Relaxed structures: ZrSn2S2Se4

In ZrSn2S2Se4, one Sn atom in 8 (next to 3 S and 3 Se) was replaced by Pb or Bi. All runs used one cell of 36 atoms, in which the atoms and the lattice relaxed.

ZrSn2S2Se4 (P3m1), relaxed in r2SCAN+D3(BJ) (VASP):
{"group": "P3m1", "cell": {"a": 3.767, "c": 18.333}, "sites": [["S", "1c", "2/3", "1/3", 0.2518], ["S", "1c", "2/3", "1/3", 0.9201], ["Se", "1b", "1/3", "2/3", 0.0847], ["Se", "1b", "1/3", "2/3", 0.4138], ["Se", "1b", "1/3", "2/3", 0.7551], ["Se", "1c", "2/3", "1/3", 0.5815], ["Sn", "1a", 0, 0, 0.6684], ["Sn", "1a", 0, 0, 0.9983], ["Zr", "1a", 0, 0, 0.3265]]}

ZrSn2S2Se4 (P3m1), relaxed in rev-vdW-DF2 (VASP):
{"group": "P3m1", "cell": {"a": 3.783, "c": 18.164}, "sites": [["S", "1b", "1/3", "2/3", 0.0831], ["S", "1b", "1/3", "2/3", 0.7487], ["Se", "1b", "1/3", "2/3", 0.4208], ["Se", "1c", "2/3", "1/3", 0.2421], ["Se", "1c", "2/3", "1/3", 0.5844], ["Se", "1c", "2/3", "1/3", 0.9138], ["Sn", "1a", 0, 0, 0.0026], ["Sn", "1a", 0, 0, 0.3313], ["Zr", "1a", 0, 0, 0.6733]]}

Pb substituting for Sn (next to 3 S and 3 Se) in ZrSn2S2Se4 (P3m1), 1 in 8, relaxed in r2SCAN+D3(BJ) (VASP):
{"group": "P3m1", "cell": {"a": 7.558, "c": 18.32}, "sites": [["Pb", "1a", 0, 0, 0.0013], ["S", "1c", "2/3", "1/3", 0.0807], ["S", "1c", "2/3", "1/3", 0.7473], ["S", "3d", 0.1667, 0.3335, 0.7475], ["S", "3d", 0.1719, 0.3437, 0.0822], ["Se", "1b", "1/3", "2/3", 0.2451], ["Se", "1b", "1/3", "2/3", 0.5859], ["Se", "1b", "1/3", "2/3", 0.915], ["Se", "1c", "2/3", "1/3", 0.4185], ["Se", "3d", 0.1667, 0.3334, 0.4185], ["Se", "3d", 0.3331, 0.1666, 0.2451], ["Se", "3d", 0.3332, 0.1666, 0.586], ["Se", "3d", 0.3437, 0.1719, 0.9141], ["Sn", "1a", 0, 0, 0.3318], ["Sn", "3d", 0.0009, 0.5004, 0.0025], ["Sn", "3d", 0.5, 0.0001, 0.3317], ["Zr", "1a", 0, 0, 0.6732], ["Zr", "3d", 0, 0.5, 0.6729]]}

Pb substituting for Sn (next to 3 S and 3 Se) in ZrSn2S2Se4 (P3m1), 1 in 8, relaxed in rev-vdW-DF2 (VASP):
{"group": "P3m1", "cell": {"a": 7.586, "c": 18.19}, "sites": [["Pb", "1a", 0, 0, 0.001], ["S", "1c", "2/3", "1/3", 0.0845], ["S", "1c", "2/3", "1/3", 0.7469], ["S", "3d", 0.1668, 0.3336, 0.7477], ["S", "3d", 0.1729, 0.3459, 0.0856], ["Se", "1b", "1/3", "2/3", 0.2423], ["Se", "1b", "1/3", "2/3", 0.5838], ["Se", "1b", "1/3", "2/3", 0.9139], ["Se", "1c", "2/3", "1/3", 0.4207], ["Se", "3d", 0.1665, 0.333, 0.4208], ["Se", "3d", 0.3329, 0.1665, 0.584], ["Se", "3d", 0.3334, 0.1667, 0.242], ["Se", "3d", 0.3494, 0.1747, 0.9126], ["Sn", "1a", 0, 0, 0.3311], ["Sn", "3d", 0, 0.5, 0.3313], ["Sn", "3d", 0.0014, 0.5007, 0.0042], ["Zr", "1a", 0, 0, 0.6731], ["Zr", "3d", 0.0001, 0.5, 0.6726]]}

Bi substituting for Sn (next to 3 S and 3 Se) in ZrSn2S2Se4 (P3m1), 1 in 8, spin-polarized, relaxed in r2SCAN+D3(BJ) (VASP):
{"group": "P3m1", "cell": {"a": 7.568, "c": 18.363}, "sites": [["Bi", "1a", 0, 0, 0.0016], ["S", "1c", "2/3", "1/3", 0.0798], ["S", "1c", "2/3", "1/3", 0.7462], ["S", "3d", 0.1668, 0.3336, 0.7468], ["S", "3d", 0.1758, 0.3517, 0.0828], ["Se", "1b", "1/3", "2/3", 0.2464], ["Se", "1b", "1/3", "2/3", 0.5857], ["Se", "1b", "1/3", "2/3", 0.9149], ["Se", "1c", "2/3", "1/3", 0.4188], ["Se", "3d", 0.1665, 0.3329, 0.4188], ["Se", "3d", 0.333, 0.1665, 0.5858], ["Se", "3d", 0.3335, 0.1667, 0.2459], ["Se", "3d", 0.3477, 0.1739, 0.9133], ["Sn", "1a", 0, 0, 0.3321], ["Sn", "3d", 0.0016, 0.5008, 0.0023], ["Sn", "3d", 0.5, 0, 0.3324], ["Zr", "1a", 0, 0, 0.6728], ["Zr", "3d", 0.0001, 0.5, 0.6724]]}

Bi substituting for Sn (next to 3 S and 3 Se) in ZrSn2S2Se4 (P3m1), 1 in 8, spin-polarized, relaxed in rev-vdW-DF2 (VASP):
{"group": "P3m1", "cell": {"a": 7.598, "c": 18.185}, "sites": [["Bi", "1a", 0, 0, 0.002], ["S", "1c", "2/3", "1/3", 0.0834], ["S", "1c", "2/3", "1/3", 0.7464], ["S", "3d", 0.1668, 0.3337, 0.7473], ["S", "3d", 0.1755, 0.3509, 0.0863], ["Se", "1b", "1/3", "2/3", 0.2432], ["Se", "1b", "1/3", "2/3", 0.5836], ["Se", "1b", "1/3", "2/3", 0.9137], ["Se", "1c", "2/3", "1/3", 0.4211], ["Se", "3d", 0.1664, 0.3329, 0.421], ["Se", "3d", 0.3328, 0.1664, 0.5839], ["Se", "3d", 0.3335, 0.1667, 0.2428], ["Se", "3d", 0.3489, 0.1744, 0.9118], ["Sn", "1a", 0, 0, 0.3316], ["Sn", "3d", 0.0015, 0.5008, 0.0036], ["Sn", "3d", 0.5001, 0.0001, 0.332], ["Zr", "1a", 0, 0, 0.6728], ["Zr", "3d", 0.0001, 0.5, 0.6722]]}
